Crystal record: Rb2GeClIBr2 (Immm)

Rb2GeClIBr2 was modelled from Cs2GeClBr3 (Immm) by replacing Cs by Rb, then replacing 33.3% of the Br by I in an ordered pattern.

r2SCAN: meta-GGA DFT (VASP), gave the structure
G0W0@r2SCAN: many-body GW (VASP), at the r2SCAN geometry
PBEsol: plane-wave DFT (GPAW), relaxed for itself

Computing times, on virtual CPUs of a shared Intel Xeon server
Method | k-points | One run
r2SCAN (VASP) | 5×5×5 | not given
r2SCAN (GPAW) | 5×5×5 | 4.1 min on 4 CPUs
PBEsol (GPAW) | 5×5×5 | 2.3 min on 2 CPUs
rSCAN (GPAW) | 5×5×5 | 7 min on 4 CPUs
HSE06 (VASP) | 3×3×3 | not given
G0W0@r2SCAN (VASP) | 4×4×4 | not given
evGW0@r2SCAN (VASP) | 2×2×2 | not given
One run is the wall time to compute the 7-atom cell from scratch, at fixed geometry with those k-points, plus any analysis of its bands, orbitals and charges, which differs between methods. Semilocal runs correct the energies, forces and stresses of HSE06 (VASP) for a coarse k-mesh, and a single run's time leaves them out.

A machine-learned potential finds that this structure, once disturbed, distorts and gains at least 27 meV per atom. The G0W0@r2SCAN gap is rough, as its basis and k-mesh aren't fully converged. Spin-orbit coupling is left out of the properties listed below, though the crystal holds I. The formation energy's elemental references include the Br2 molecule and the I2 molecule.

Property | r2SCAN | G0W0@r2SCAN | PBEsol
Band gap (eV) | 1.04 | 1.80 | 0.81
Formation energy (eV/atom) | −1.460 | n/a | −1.365
Volume per atom (Å³) | 37.82 | n/a | 36.54
Harmonic-mean electron mass (m_e) | 0.122 | n/a | 0.109

In r2SCAN the gap is direct; the valence edge is mainly Ge s and I p; the conduction edge is mainly Ge p. The self-consistent evGW0@r2SCAN in the program VASP gives a band gap of 1.88 eV. VdW-DF2 in the program VASP disagrees on the volume per atom, giving 40.87 Å³.

At 0 K, r2SCAN finds a vibration that is very soft or unstable.

The crystal is orthorhombic (Immm). Its primitive cell in extended XYZ format, in Å:
7
Lattice="0 -5.2282 0 -5.7541 0 0 2.877 2.6141 -8.8013" pbc="T T T"
Cl 0 -2.614 0
Ge 0 0 0
I -2.877 0 0
Br -2.877 -2.614 -5.969
Br 0 0 -2.832
Rb -2.877 -2.614 -2.571
Rb 0 0 -6.231